Relaxed structures: SrNb3O6

In SrNb3O6, every O atom was replaced by C or S. Each began in the structure of SrNb3O6, and the atoms and the lattice relaxed within its symmetry.

SrNb3C6 (R3m), held on the lattice of SrNb3O6, relaxed in PBE:
{"group": "R3m", "cell": {"a": 12.144, "c": 2.868}, "sites": [["C", "18c", 0.047, 0.2066, 0.6731], ["Nb", "9b", 0.185, 0.3699, 0.2037], ["Sr", "3a", 0, 0, 0.1558]]}
